Crystal record: V2CoAuNi8 (P-4m2)

This crystal was modelled from VPdNi4 (F-43m) by replacing 50% of the Pd by Au in an ordered pattern, then replacing Pd by Co.

Quantum ESPRESSO relaxed the cell in PBEsol, with GBRV 1.5 ultrasoft PBEsol pseudopotentials, cutoffs of 45 Ry for the orbitals and 360 Ry for the density, and Gaussian smearing of 0.1 eV. A copy was also relaxed with the machine-learned potential MACE-MPA-0.

Computing times, on virtual CPUs of a shared Intel Xeon server
Method | k-points | One run
PBEsol (Quantum ESPRESSO) | 7×7×5 | 4.7 min on 16 CPUs
r2SCAN (VASP) | 7×7×5 | not given
MVS (VASP) | 7×7×5 | not given
MACE-MPA-0 | n/a | under 1 s on 1 CPU
One run is the wall time to compute the 12-atom cell from scratch, at fixed geometry with those k-points, plus any analysis of its bands, orbitals and charges, which differs between methods.

The density of states is a broadened average over interpolated bands, and can be 20% or more from the value at the Fermi level itself. The spins were started parallel, and another order may lie lower.

data_V2CoAuNi8
_symmetry_space_group_name_H-M 'P-4m2'
_symmetry_Int_Tables_number 115
_cell_length_a 4.586
_cell_length_b 4.586
_cell_length_c 6.503
_cell_angle_alpha 90
_cell_angle_beta 90
_cell_angle_gamma 90
loop_
_atom_site_label
_atom_site_fract_x
_atom_site_fract_y
_atom_site_fract_z
V1 0 0.5 0.2315
Ni1 0.2462 0 0.3707
Ni2 0.5 0.2468 0.1214
Au1 0.5 0.5 0.5
Co1 0 0 0

At 0 K, MACE-MPA-0 finds no imaginary vibration in a supercell of 48 atoms.

Property | PBEsol | MACE-MPA-0
Formation energy (eV/atom) | −0.031 | 0.000
Spin moment per atom (μB) | 0.12 | n/a
Volume per atom (Å³) | 11.40 | 12.02
Bulk modulus (GPa) | n/a | 212
Density of states within 0.4 eV of E_F (states/eV per atom) | 1.11 | n/a

It has no band gap in PBEsol, and the states at the Fermi level are mainly Ni d.